Relaxed structures: Sn2GeS2Se4

In Sn2GeS2Se4, one Sn atom in 6 was replaced by V or Bi. All runs used one cell of 27 atoms, in which the atoms and the lattice relaxed.

Sn2GeS2Se4 (C2/m), relaxed in r2SCAN+D3(BJ):
{"group": "C2/m", "cell": {"a": 13.764, "b": 3.697, "c": 8.824, "beta": 105.66}, "sites": [["Ge", "2c", 0, 0, 0.5], ["S", "4i", 0.1983, 0.5, 0.1352], ["Se", "4i", 0.0219, 0, 0.7995], ["Se", "4i", 0.1347, 0.5, 0.5203], ["Sn", "4i", 0.1672, 0.5, 0.8338]]}

Sn2GeS2Se4 (C2/m), relaxed in rVV10:
{"group": "C2/m", "cell": {"a": 13.387, "b": 3.815, "c": 8.829, "beta": 102.17}, "sites": [["Ge", "2c", 0, 0, 0.5], ["S", "4i", 0.1943, 0.5, 0.1387], ["Se", "4i", 0.0164, 0, 0.8068], ["Se", "4i", 0.1425, 0.5, 0.5163], ["Sn", "4i", 0.1668, 0.5, 0.8345]]}

Sn2GeS2Se4 (C2/m), relaxed in r2SCAN+D3(BJ)-ATM:
{"group": "C2/m", "cell": {"a": 13.857, "b": 3.7, "c": 8.862, "beta": 106.05}, "sites": [["Ge", "2c", 0, 0, 0.5], ["S", "4i", 0.199, 0.5, 0.1345], ["Se", "4i", 0.0226, 0, 0.7988], ["Se", "4i", 0.1341, 0.5, 0.521], ["Sn", "4i", 0.1672, 0.5, 0.8338]]}

Sn2GeS2Se4 (C2/m), relaxed in HSE06+D3(BJ):
{"group": "C2/m", "cell": {"a": 13.332, "b": 3.655, "c": 8.616, "beta": 104.25}, "sites": [["Ge", "2c", 0, 0, 0.5], ["S", "4i", 0.1959, 0.5, 0.1376], ["Se", "4i", 0.019, 0, 0.8017], ["Se", "4i", 0.1371, 0.5, 0.5174], ["Sn", "4i", 0.1671, 0.5, 0.8336]]}

V substituting for Sn in Sn2GeS2Se4 (C2/m), 1 in 6, relaxed in r2SCAN+D3(BJ):
27
Lattice="-2.456 0 8.4102 -6.847 -5.5079 -0.088 6.847 -5.5079 0.088" pbc="T T T"
S 2.405 -5.508 0.942
S -4.48 -7.351 1.085
S -4.48 -3.665 1.085
Sn -2.68 -5.508 1.364
Sn 4.116 -7.321 1.468
Sn 4.116 -3.695 1.468
Se -0.798 -7.361 1.686
Se -0.798 -3.655 1.686
Se 6.06 -5.508 1.791
Se -3.082 -9.177 4.037
Se -3.049 -5.508 4.026
Se -3.082 -1.839 4.037
Ge -1.281 -7.366 4.252
Ge 5.565 -5.508 4.318
Ge -1.281 -3.649 4.252
Se 0.548 -9.213 4.403
Se 0.548 -1.803 4.403
Se 0.619 -5.508 4.54
Se -8.594 -5.508 6.675
Se -1.501 -7.157 6.775
Se -1.501 -3.858 6.775
V 0.596 -5.508 6.903
Sn 0.168 -9.181 7.043
Sn 0.168 -1.835 7.043
S -4.874 -5.508 7.225
S 1.979 -7.262 7.259
S 1.979 -3.754 7.259

V substituting for Sn in Sn2GeS2Se4 (C2/m), 1 in 6, relaxed in rVV10:
27
Lattice="-2.2432 0 8.4365 -6.7925 -5.6836 -0.2456 6.7925 -5.6836 0.2456" pbc="T T T"
S -4.441 -7.588 1.023
S -4.441 -3.779 1.023
S 2.38 -5.684 1.057
Sn -2.601 -5.684 1.289
Sn 4.125 -7.544 1.55
Sn 4.125 -3.824 1.55
Se -0.677 -7.588 1.646
Se -0.677 -3.779 1.646
Se 6.126 -5.684 1.903
Se -3.083 -9.478 4.036
Se -3.018 -5.684 4.024
Se -3.083 -1.889 4.036
Ge -1.296 -7.674 4.277
Ge -1.296 -3.693 4.277
Se 0.707 -9.497 4.401
Se 0.707 -1.871 4.401
Ge 5.627 -5.684 4.493
Se 0.92 -5.684 4.651
Se -8.423 -5.684 6.622
Se -1.377 -7.355 6.864
V 0.778 -5.684 6.936
Se -1.377 -4.013 6.864
Sn 0.33 -9.474 7.112
S -4.618 -5.684 7.133
Sn 0.33 -1.893 7.112
S 2.173 -7.465 7.352
S 2.173 -3.903 7.352

V substituting for Sn in Sn2GeS2Se4 (C2/m), 1 in 6, relaxed in r2SCAN+D3(BJ)-ATM:
27
Lattice="-2.4966 0 8.4387 -6.893 -5.5129 -0.0686 6.893 -5.5129 0.0686" pbc="T T T"
S 2.429 -5.513 0.927
S -4.504 -7.357 1.094
S -4.504 -3.669 1.094
Sn -2.704 -5.513 1.376
Sn 4.14 -7.327 1.46
Sn 4.14 -3.699 1.46
Se -0.82 -7.368 1.7
Se -0.82 -3.658 1.7
Se 6.084 -5.513 1.784
Se -3.07 -5.513 4.039
Se -3.104 -9.186 4.05
Se -3.104 -1.84 4.05
Ge -1.301 -7.372 4.266
Ge 5.59 -5.513 4.313
Ge -1.301 -3.653 4.266
Se 0.528 -9.223 4.42
Se 0.528 -1.803 4.42
Se 0.601 -5.513 4.557
Se -8.662 -5.513 6.711
Se -1.518 -7.163 6.791
Se -1.518 -3.863 6.791
V 0.584 -5.513 6.922
Sn 0.147 -9.19 7.061
Sn 0.147 -1.836 7.061
S 1.964 -7.27 7.276
S -4.939 -5.513 7.264
S 1.964 -3.756 7.276

Bi substituting for Sn in Sn2GeS2Se4 (C2/m), 1 in 6, spin-polarized, relaxed in r2SCAN+D3(BJ):
27
Lattice="-2.4858 0 8.5187 -6.9019 -5.5732 -0.0859 6.9019 -5.5732 0.0859" pbc="T T T"
S -4.506 -7.435 1.099
S -4.506 -3.711 1.099
S 2.425 -5.573 1.279
Sn -2.717 -9.284 1.398
Sn -2.745 -5.573 1.398
Sn -2.717 -1.862 1.398
Se -0.818 -7.426 1.715
Se -0.818 -3.72 1.715
Se 6.104 -5.573 1.804
Se -3.046 -9.293 4.062
Se -3.066 -5.573 4.062
Se -3.046 -1.853 4.062
Ge -1.259 -7.443 4.246
Ge -8.13 -5.573 4.173
Ge -1.259 -3.704 4.246
Se 0.54 -5.573 4.314
Se 0.566 -9.286 4.461
Se 0.566 -1.86 4.461
Se -8.571 -5.573 6.725
Se -1.74 -7.512 6.776
Se -1.74 -3.635 6.776
Sn -6.657 -7.42 7.052
Bi 0.241 -5.573 7.094
Sn -6.657 -3.726 7.052
S -4.893 -5.573 7.352
S 2.092 -7.537 7.464
S 2.092 -3.609 7.464

Bi substituting for Sn in Sn2GeS2Se4 (C2/m), 1 in 6, spin-polarized, relaxed in rVV10:
27
Lattice="-2.171 0 8.5863 -6.686 -5.7644 -0.2786 6.686 -5.7644 0.2786" pbc="T T T"
S -4.408 -7.684 1.034
S -4.408 -3.845 1.034
Sn -2.598 -9.599 1.341
Sn -2.615 -5.764 1.341
Sn -2.598 -1.93 1.341
S 2.3 -5.764 1.352
Se -0.654 -7.684 1.656
Se -0.654 -3.845 1.656
Se 6.039 -5.764 1.939
Ge -7.762 -5.764 4.02
Se -2.961 -9.6 4.081
Se -2.963 -5.764 4.08
Se -2.961 -1.929 4.081
Ge -1.095 -7.7 4.278
Se 0.8 -5.764 4.318
Ge -1.095 -3.829 4.278
Se 0.785 -9.619 4.526
Se 0.785 -1.91 4.526
Se -8.224 -5.764 6.67
Se -1.575 -7.74 6.911
Se -1.575 -3.789 6.911
Sn -6.271 -7.673 6.998
Sn -6.271 -3.856 6.998
Bi 0.474 -5.764 7.183
S -4.485 -5.764 7.306
S 2.313 -7.825 7.61
S 2.313 -3.704 7.61

Bi substituting for Sn in Sn2GeS2Se4 (C2/m), 1 in 6, spin-polarized, relaxed in r2SCAN+D3(BJ)-ATM:
27
Lattice="-2.5213 0 8.5448 -6.9402 -5.5793 -0.0685 6.9402 -5.5793 0.0685" pbc="T T T"
S -4.524 -7.443 1.108
S -4.524 -3.716 1.108
S 2.446 -5.579 1.273
Sn -2.735 -9.294 1.408
Sn -2.763 -5.579 1.407
Sn -2.735 -1.864 1.408
Se -0.836 -7.435 1.726
Se -0.836 -3.724 1.726
Se 6.124 -5.579 1.798
Se -3.065 -9.303 4.074
Se -3.085 -5.579 4.074
Se -3.065 -1.856 4.074
Ge -8.186 -5.579 4.203
Ge -1.277 -7.451 4.259
Se 0.523 -5.579 4.329
Ge -1.277 -3.708 4.259
Se 0.548 -9.297 4.475
Se 0.548 -1.862 4.475
Se -1.758 -7.521 6.79
Se -8.626 -5.579 6.757
Se -1.758 -3.638 6.79
Sn -6.712 -7.428 7.085
Bi 0.223 -5.579 7.111
Sn -6.712 -3.731 7.085
S -4.948 -5.579 7.386
S 2.075 -7.546 7.481
S 2.075 -3.613 7.481
